Crystal record: LaAgCuAl3 (P-6m2)

LaAgCuAl3 was built from LaAgCuZn3 (P-6m2) by replacing Zn by Al.

Our DFT code relaxed the cell in r2SCAN, with our DFT code's soft PAW datasets, plane waves to 500 eV, Gaussian smearing of 0.1 eV. A copy was also relaxed with PBEsol (our DFT code).

Computing times, on virtual CPUs of a shared AMD EPYC server
Method | k-points | One run
r2SCAN (our DFT code) | 8×8×9 | 42 s on 1 CPU
PBEsol (our DFT code) | 8×8×9 | 47 s on 1 CPU
SCAN+rVV10 (VASP) | 8×8×9 | not given
LAK (VASP) | 8×8×9 | not given
HSE06 (our DFT code) | 7×7×7 | 46 s on 4 CPUs
One run is the wall time to compute the 6-atom cell from scratch, at fixed geometry with those k-points, plus any analysis of its bands, orbitals and charges, which differs between methods.

The plasma energy is the unscreened one, from the bands' slopes on the Fermi surface, which was sampled on a fine grid of its own, and not on the k-mesh. It is not the plasmon's energy, which is shifted by transitions between bands. Among metals that have been measured, Drude fits to optical data mostly come within 10% of such values for simple and noble metals. They are up to about 40% lower for transition metals and their compounds, and lower still for strongly correlated ones. The mean over directions is a root mean square. The resistivity is only the part that phonons cause in a perfect, ordered crystal, by the Boltzmann equation with harmonic phonons and no thermal expansion. In tests, half of 74 compounds measured 1.1 to 2 times r2SCAN's value, or 1.2 to 2.1 times PBEsol's, in part from their defects. A quarter measured more, carbides often several times as much, and a few about a third less than was computed. The mean over directions is the inverse of the mean conductivity, and is near a polycrystal's value.

{"space_group": "P-6m2 (No. 187)", "abc_angstrom": [5.54, 5.54, 4.228], "angles": [90, 90, 120], "sites": [["Cu", "1c", 0.3333, 0.6667, 0], ["Al", "3k", 0.0088, 0.5044, 0.5], ["Ag", "1e", 0.6667, 0.3333, 0], ["La", "1a", 0, 0, 0]]}

Formation energy (eV/atom): r2SCAN gives −0.442, PBEsol gives −0.420
Volume per atom (Å³): r2SCAN gives 18.73, PBEsol gives 18.37
Resistivity from phonons at 300 K (mean over directions), in μΩ cm: r2SCAN gives 17.6, PBEsol gives 18.9
Drude plasma energy (mean over directions), in eV: r2SCAN gives 4.40, PBEsol gives 4.34

It has no band gap in r2SCAN. It has none in HSE06 either.

At 0 K, r2SCAN finds no imaginary vibration in a supercell of 72 atoms.